LaAsO3 (R3m)

This crystal was derived from LuBiO3 (R3c) by replacing Bi by As, then replacing Lu by La.

We optimised the atoms and lattice with plane-wave HSE06 in our DFT code, keeping the symmetry. For comparison we relaxed it with r2SCAN (our DFT code), the hybrid PBEsol0+SOC (our DFT code) and the machine-learned potential MACE-MPA-0.

Computing times, on virtual CPUs of a shared AMD EPYC server
Method | k-points | One run
HSE06 (our DFT code) | 6×6×6 | 43 s on 2 CPUs
r2SCAN (our DFT code) | 6×6×6 | 23 s on 1 CPU
r2SCAN+D3(BJ) (our DFT code) | 6×6×6 | 14 s on 1 CPU
mTASK (VASP) | 6×6×6 | not given
PBEsol0+SOC (our DFT code) | 4×4×4 | 2.6 min on 2 CPUs
HSE06+BSE (VASP) | 7×7×7 | not given
MACE-MPA-0 | n/a | under 1 s on 1 CPU
One run is the wall time to compute the 5-atom cell from scratch, at fixed geometry with those k-points, plus any analysis of its bands, orbitals and charges, which differs between methods. Semilocal runs correct the energies, forces and stresses of PBEsol0+SOC (our DFT code) for a coarse k-mesh, and a single run's time leaves them out. The time of a method with +BSE in its name includes its semilocal bands and screening, but not the run whose gap it borrows.

PBEsol0 is a global hybrid on PBEsol.

The crystal is trigonal (R3m). Its primitive cell in extended XYZ format, in Å:
5
Lattice="0 3.6957 2.8802 -3.2006 -1.8479 2.8802 3.2006 -1.8479 2.8802" pbc="T T T"
O 0 -1.506 6.588
O -1.304 0.753 6.588
O 1.304 0.753 6.588
La 0 0 0.021
As 0 0 5.634

La has 1 As at 3.03 and 6 O at 2.33 to 2.56 Å.

Property | HSE06 | r2SCAN | PBEsol0+SOC | MACE-MPA-0
Band gap (eV) | 5.27 | 4.40 | 5.99 | n/a
Formation energy (eV/atom) | −2.455 | −2.534 | n/a | −2.530
Volume per atom (Å³) | 20.44 | 20.17 | 19.72 | 21.11
Bulk modulus (GPa) | 56 | 49 | 55 | 48
Harmonic-mean electron mass (m_e) | n/a | 1.033 | n/a | n/a
Shear modulus (GPa) | 13 | 12 | 13 | 9
Debye temperature from elasticity (K) | 219 | 205 | 216 | 179
Highest TO phonon at Γ (cm⁻¹) | n/a | n/a | 769 | 702

In HSE06 the gap is indirect.

A sample of this composition has been made, with a cell that fits P21/m (Metzger et al., 2012).

At 0 K, PBEsol in the program VASP finds no imaginary vibration at the zone centre.